Computed properties of NbMoPt4 (Pmmm)

The starting structure is a calculated one from the Open Quantum Materials Database.

Method
Structure relaxed by r2SCAN in the program VASP. Relaxed separately: PBEsol (VASP) and the machine-learned potential PET-OMat-S.

Computing times, on virtual CPUs of a shared Intel Xeon server
Method | k-points | One run
r2SCAN (VASP) | 14×10×5 | not given
r2SCAN (GPAW) | 14×10×5 | 2.6 min on 8 CPUs
PBEsol (VASP) | 14×10×5 | not given
TASK (VASP) | 14×10×5 | not given
PET-OMat-S | n/a | under 1 s on 1 CPU
PBEsol+DMFT (w2dynamics) | 12×10×4 | not given
One run is the wall time to compute the 6-atom cell from scratch, at fixed geometry with those k-points, plus any analysis of its bands, orbitals and charges, which differs between methods. DMFT's k-points and times are for primitive cells, which can have fewer atoms, and one run covers its bands and all the iterations of its loop.

The density of states is a broadened average over interpolated bands, and can be 20% or more from the value at the Fermi level itself.

Structure
The crystal is orthorhombic (Pmmm). Its primitive cell in extended XYZ format, in Å:
6
Lattice="2.7834 0 0 0 3.9679 0 0 0 8.4145" pbc="T T T"
Nb 0 0 0
Mo 1.392 1.984 4.207
Pt 0 0 2.85
Pt 0 0 5.565
Pt 1.392 1.984 1.399
Pt 1.392 1.984 7.016

Properties
Formation energy (eV/atom): r2SCAN gives −0.583, PBEsol gives −0.572, PET-OMat-S gives −0.536
Volume per atom (Å³): r2SCAN gives 15.49, PBEsol gives 15.18, PET-OMat-S gives 15.75
Bulk modulus (GPa): PET-OMat-S gives 243
Density of states at E_F (states/eV per atom): r2SCAN gives 0.56, PBEsol gives 0.58

It has no band gap in r2SCAN, and the states at the Fermi level are mainly Pt d and Mo d. Dynamical mean-field theory (PBEsol+DMFT in w2dynamics; U = 3.2 eV and J = 0.53 eV on Mo d; U = 3 eV and J = 0.48 eV on Nb d) describes the paramagnet at 600 K. Such results depend on U and J. The paramagnet is a Fermi liquid. It has a mass enhancement of 1.1 and no large unscreened d moment.

Stability
At 0 K, PET-OMat-S finds it unstable, with imaginary vibration in a supercell of 48 atoms (down to 97i cm⁻¹).